Crystal record: AgAuCu4Ga2Te8 (Imm2)

AgAuCu4Ga2Te8 was modelled from AuCu2GaTe4 (I-42m) by rearranging the Ga and Au atoms into a pattern of space group Amm2, then replacing 50% of the Au by Ag in an ordered pattern.

How was it computed?
The geometry is from r2SCAN (our DFT code, 500 eV cutoff) under symmetry constraints. Values from the hybrid HSE06 (our DFT code) and PBEsol (our DFT code) follow a separate relaxation.

Computing times, on virtual CPUs of a shared AMD EPYC server
Method | k-points | One run
r2SCAN (our DFT code) | 5×5×5 | 2.6 min on 2 CPUs
r2SCAN (VASP) | 5×5×5 | not given
PBEsol (our DFT code) | 5×5×5 | 4 min on 1 CPU
r2SCAN+SOC (our DFT code) | 5×5×5 | 3.2 min on 6 CPUs
HSE06 (our DFT code) | 5×5×5 | 2.2 min on 16 CPUs
HISS (our DFT code) | 5×5×5 | 2.2 min on 16 CPUs
One run is the wall time to compute the 16-atom cell from scratch, at fixed geometry with those k-points, plus any analysis of its bands, orbitals and charges, which differs between methods.

HSE06 tends to make a metal's bands too wide and its moments too large, so a GGA is often nearer to measurement. The density of states is a broadened average over interpolated bands, and can be 20% or more from the value at the Fermi level itself.

Where are the atoms?
The crystal is orthorhombic (Imm2). Its primitive cell in extended XYZ format, in Å:
16
Lattice="6.0492 -0.0283 -5.9924 0.0283 -6.0492 -5.9924 -0.0283 6.0492 -5.9924" pbc="T T T"
Cu 6.022 3.004 -8.985
Cu 3.017 -0.001 -8.985
Cu 3.004 6.022 -8.985
Cu -0.001 3.017 -8.985
Ga 0 0 -6.072
Ga 3.01 3.01 -6.085
Ag 0 0 -11.929
Au 3.01 3.01 -11.917
Te 1.522 -1.522 -7.6
Te 4.521 1.5 -7.6
Te 4.527 1.494 -13.592
Te 1.5 4.521 -7.6
Te 4.501 4.501 -10.305
Te 1.52 1.52 -10.305
Te 4.543 -1.535 -10.432
Te 1.507 1.507 -4.44

What does the calculation predict?
Property | r2SCAN | HSE06 | PBEsol
Formation energy (eV/atom) | −0.192 | −0.215 | −0.106
Volume per atom (Å³) | 27.41 | 27.61 | 26.70
Density of states within 0.4 eV of E_F (states/eV per atom) | 0.45 | 0.37 | 0.45

It has no band gap in r2SCAN. It has none in HSE06 or HISS either.

What is known of its stability?
At 0 K, PBEsol finds no imaginary vibration at the zone centre.